Relaxed structures: CoNiSi4

Biaxial strain was applied to CoNiSi4 in the (001) plane. Positive strain is tensile. Indices refer to the conventional cell of the ordered crystal (C2/m). On the cubic axes of the simpler crystal in which Co and Ni aren't told apart, (001) is of the type {311}. The atoms and the rest of the lattice relaxed, so that the only stress is the imposed one.

CoNiSi4 (C2/m), +1% biaxial strain in the (001) plane, relaxed in LDA (VASP):
{"group": "C2/m", "cell": {"a": 12.571, "b": 3.788, "c": 6.449, "beta": 100.72}, "sites": [["Co", "4i", 0.1242, 0.5, 0.8727], ["Ni", "4i", 0.1259, 0, 0.3753], ["Si", "4i", 0.0619, 0, 0.6902], ["Si", "4i", 0.062, 0.5, 0.1838], ["Si", "4i", 0.1872, 0.5, 0.565], ["Si", "4i", 0.1888, 0, 0.0576]]}

CoNiSi4 (C2/m), +2% biaxial strain in the (001) plane, relaxed in LDA (VASP):
{"group": "C2/m", "cell": {"a": 12.696, "b": 3.825, "c": 6.403, "beta": 101.26}, "sites": [["Co", "4i", 0.1241, 0.5, 0.8728], ["Ni", "4i", 0.126, 0, 0.3754], ["Si", "4i", 0.0613, 0, 0.6906], ["Si", "4i", 0.0616, 0.5, 0.1846], ["Si", "4i", 0.1875, 0.5, 0.5646], ["Si", "4i", 0.1893, 0, 0.0571]]}

CoNiSi4 (C2/m), +3% biaxial strain in the (001) plane, relaxed in LDA (VASP):
{"group": "C2/m", "cell": {"a": 12.82, "b": 3.863, "c": 6.357, "beta": 101.73}, "sites": [["Co", "4i", 0.124, 0.5, 0.8729], ["Ni", "4i", 0.1262, 0, 0.3754], ["Si", "4i", 0.0607, 0, 0.6911], ["Si", "4i", 0.0611, 0.5, 0.1854], ["Si", "4i", 0.188, 0.5, 0.5639], ["Si", "4i", 0.19, 0, 0.0565]]}

CoNiSi4 (C2/m), +3% biaxial strain in the (001) plane, other dimensions held, relaxed in LDA (VASP):
{"group": "C2/m", "cell": {"a": 12.82, "b": 3.863, "c": 6.508, "beta": 100.45}, "sites": [["Co", "4i", 0.1242, 0.5, 0.8728], ["Ni", "4i", 0.1259, 0, 0.3753], ["Si", "4i", 0.0614, 0.5, 0.1843], ["Si", "4i", 0.0616, 0, 0.6912], ["Si", "4i", 0.1875, 0.5, 0.5644], ["Si", "4i", 0.1892, 0, 0.0567]]}
